Relaxed structures: TiNb4AlC2

In TiNb4AlC2, one Al atom in 4 was replaced by Cd or Pb. All runs used one cell of 32 atoms, in which the atoms and the lattice relaxed.

Cd substituting for Al in TiNb4AlC2 (P-6m2), 1 in 4, relaxed in PBEsol (Quantum ESPRESSO) (doubtful: the cells may differ in a second way, such as a distortion that only some of them made, so their differences needn't come from the stated change):
{"group": "P-6m2", "cell": {"a": 6.159, "c": 14.321}, "sites": [["Al", "3k", 0.0039, 0.502, 0.5], ["C", "2h", "1/3", "2/3", 0.2538], ["C", "6n", 0.3342, 0.1671, 0.2543], ["Cd", "1b", 0, 0, 0.5], ["Nb", "2g", 0, 0, 0.168], ["Nb", "2i", "2/3", "1/3", 0.3419], ["Nb", "6n", 0.1675, 0.335, 0.3399], ["Nb", "6n", 0.5002, 0.0005, 0.1673], ["Ti", "1e", "2/3", "1/3", 0], ["Ti", "3j", 0.1576, 0.3153, 0]]}

Pb substituting for Al in TiNb4AlC2 (P-6m2), 1 in 4, relaxed in PBEsol (Quantum ESPRESSO) (doubtful: the cells may differ in a second way, such as a distortion that only some of them made, so their differences needn't come from the stated change):
{"group": "P-6m2", "cell": {"a": 6.176, "c": 14.292}, "sites": [["Al", "3k", 0.0024, 0.5012, 0.5], ["C", "2h", "1/3", "2/3", 0.2523], ["C", "6n", 0.3339, 0.167, 0.2536], ["Nb", "2g", 0, 0, 0.1674], ["Nb", "2i", "2/3", "1/3", 0.3421], ["Nb", "6n", 0.1681, 0.3362, 0.3395], ["Nb", "6n", 0.5004, 0.0008, 0.1669], ["Pb", "1b", 0, 0, 0.5], ["Ti", "1e", "2/3", "1/3", 0], ["Ti", "3j", 0.1593, 0.3187, 0]]}
